Zr4O4Te3S (I4mm)

This crystal was modelled from ZrOTe (P4/nmm) by replacing 25% of the Te by S in an ordered pattern.

Structure relaxed by HSE06+D3 in the program VASP. Relaxed separately: r2SCAN+D3(BJ) (VASP), the machine-learned potential MACE-MPA-0+D3(BJ) and rev-vdW-DF2 (VASP).

Computing times, on virtual CPUs of a shared AMD EPYC server
Method | k-points | One run
HSE06+D3 (VASP) | 3×3×3 | 7 min on 16 CPUs
rev-vdW-DF2 (VASP) | 5×5×5 | 3.4 min on 1 CPU
r2SCAN+D3(BJ) (VASP) | 5×5×5 | 4.6 min on 1 CPU
TASK (VASP) | 5×5×5 | 4.1 min on 1 CPU
MACE-MPA-0+D3(BJ) | n/a | under 1 s on 1 CPU
One run is the wall time to compute the 12-atom cell from scratch, at fixed geometry with those k-points, plus any analysis of its bands, orbitals and charges, which differs between methods. Semilocal runs correct the energies, forces and stresses of HSE06+D3 (VASP) for a coarse k-mesh, and a single run's time leaves them out.

Spin-orbit coupling is left out of the properties listed below, though the crystal holds Te. The formation energy's elemental references include the S8 molecule. HSE06+D3 (VASP): In tests on layered crystals, this functional mostly had a layer's own lattice within 1%, but put the layers 2 to 3% too far apart. The HSE06+D3 k-mesh is coarse, which can put its gap about 0.05 eV off.

Property | HSE06+D3 | r2SCAN+D3(BJ) | MACE-MPA-0+D3(BJ) | rev-vdW-DF2
Band gap (eV) | 1.42 | 0.99 | n/a | 0.69
Formation energy (eV/atom) | n/a | −2.509 | −2.325 | −2.359
Volume per atom (Å³) | 19.10 | 19.03 | 17.52 | 19.02
Bulk modulus (GPa) | n/a | n/a | 88 | n/a
Harmonic-mean electron mass (m_e) | n/a | 1.176 | n/a | 1.117

In HSE06+D3 the gap is direct in this ordered cell; the valence edge is mainly Te p; the conduction edge is mainly Zr d.

At 0 K, MACE-MPA-0+D3(BJ) finds no imaginary vibration in a supercell of 48 atoms.

The crystal is tetragonal (I4mm). Its primitive cell in extended XYZ format, in Å:
12
Lattice="-3.5728 3.5728 0 -3.5728 -3.5728 0 3.5728 0 8.9784" pbc="T T T"
O -3.558 0 8.946
O -0.015 0 8.946
O -1.786 1.772 8.946
O -1.786 -1.772 8.946
Zr -5.359 0 1.205
Zr -1.786 0 1.155
Zr 0 1.786 7.724
Zr 0 -1.786 7.724
S 1.786 0 6.507
Te -1.786 0 6.024
Te -3.573 -1.786 2.851
Te -3.573 1.786 2.851